Computed properties of Mg3Al3Cd (Cm)

Mg3Al3Cd was derived from Mg3Al4 (C2/m; itself made from Al by substitution) by replacing 25% of the Al by Cd in an ordered pattern.

How was it computed?
LDA: plane-wave DFT, gave the structure
PET-OMat-S: machine-learned potential, relaxed for itself

Computing times, on virtual CPUs of a shared Intel Xeon (Granite Rapids) server
Method | k-points | One run
LDA | 13×13×4 | 4.2 min on 1 CPU
PET-OMat-S | n/a | under 1 s on 1 CPU
One run is the wall time to compute the 7-atom cell from scratch, at fixed geometry with those k-points, plus any analysis of its bands, orbitals and charges, which differs between methods.

The density of states is a broadened average over interpolated bands, and can be 20% or more from the value at the Fermi level itself.

Where are the atoms?
Monoclinic, Cm (No. 8), with a = 9.644 Å, b = 2.981 Å, c = 9.133 Å, β = 94.5°
Mg 2a (0.572, 0, 0.294), 2a (0.427, 0, 0.711), 2a (0.001, 0, 0.998)
Cd 2a (0.289, 0, 0.148)
Al 2a (0.857, 0, 0.438), 2a (0.145, 0, 0.569), 2a (0.709, 0, 0.843)

What does the calculation predict?
Property | LDA | PET-OMat-S
Formation energy (eV/atom) | 0.008 | 0.022
Volume per atom (Å³) | 18.70 | 19.88
Bulk modulus (GPa) | n/a | 47
Density of states within 0.4 eV of E_F (states/eV per atom) | 0.37 | n/a

It has no band gap in LDA.

What is known of its stability?
At 0 K, PET-OMat-S finds no imaginary vibration in a supercell of 28 atoms. Its LDA energy of mixing from Mg3Al4 and Mg3Cd4 in the C2/m structure is +12 meV/atom.